Relaxed structures: Mn2Hg5

The outermost plane of Hg on both faces of a (100) film of Mn2Hg5 was replaced by Ag, Cd or Au. The film has 14 atoms in its cell. They relaxed, at the in-plane lattice that an earlier step gave it.

A (100) film of Mn2Hg5, about 10 Å thick, spin-polarized, relaxed in PBEsol:
14
Lattice="9.6948 0 0 0 2.9214 0 0 0 21.8116" pbc="T T F"
Hg 5.523 1.461 6.333
Mn 7.715 0 7.163
Hg 3.126 1.461 7.858
Hg 0.159 1.461 8.07
Hg 6.659 1.461 9.298
Mn 1.732 0 10.003
Hg 4.171 1.461 10.756
Hg 9.018 1.461 11.055
Mn 6.579 0 11.809
Hg 1.812 1.461 12.514
Hg 5.006 1.461 13.742
Hg 7.974 1.461 13.954
Mn 2.867 0 14.648
Hg 0.676 1.461 15.479

A (100) film of Mn2Hg5, about 10 Å thick, with Ag for the outermost Hg, spin-polarized, relaxed in PBEsol:
14
Lattice="9.6948 0 0 0 2.9214 0 0 0 22.1137" pbc="T T F"
Ag 5.535 1.461 6.766
Mn 7.743 0 7.279
Hg 3.099 1.461 8.017
Hg 0.15 1.461 8.271
Hg 6.677 1.461 9.419
Mn 1.712 0 10.209
Hg 4.168 1.461 10.874
Hg 9.016 1.461 11.24
Mn 6.559 0 11.904
Hg 1.83 1.461 12.694
Hg 4.997 1.461 13.843
Hg 7.946 1.461 14.097
Mn 2.896 0 14.835
Ag 0.687 1.461 15.348

A (100) film of Mn2Hg5, about 10 Å thick, with Cd for the outermost Hg, spin-polarized, relaxed in PBEsol:
14
Lattice="9.6948 0 0 0 2.9214 0 0 0 22.1137" pbc="T T F"
Cd 5.498 1.461 6.542
Mn 7.743 0 7.305
Hg 3.13 1.461 8.038
Hg 0.182 1.461 8.221
Hg 6.638 1.461 9.416
Mn 1.728 0 10.187
Hg 4.165 1.461 10.929
Hg 9.013 1.461 11.184
Mn 6.575 0 11.927
Hg 1.791 1.461 12.698
Hg 5.029 1.461 13.892
Hg 7.977 1.461 14.076
Mn 2.896 0 14.809
Cd 0.651 1.461 15.571

A (100) film of Mn2Hg5, about 10 Å thick, with Au for the outermost Hg, spin-polarized, relaxed in PBEsol:
14
Lattice="9.6948 0 0 0 2.9214 0 0 0 22.1137" pbc="T T F"
Au 5.551 1.461 6.811
Mn 7.676 0 7.261
Hg 3.082 1.461 8.003
Hg 0.112 1.461 8.23
Hg 6.726 1.461 9.481
Mn 1.732 0 10.143
Hg 4.206 1.461 10.863
Hg 9.054 1.461 11.25
Mn 6.579 0 11.97
Hg 1.878 1.461 12.632
Hg 4.959 1.461 13.884
Hg 7.929 1.461 14.111
Mn 2.829 0 14.853
Au 0.704 1.461 15.303
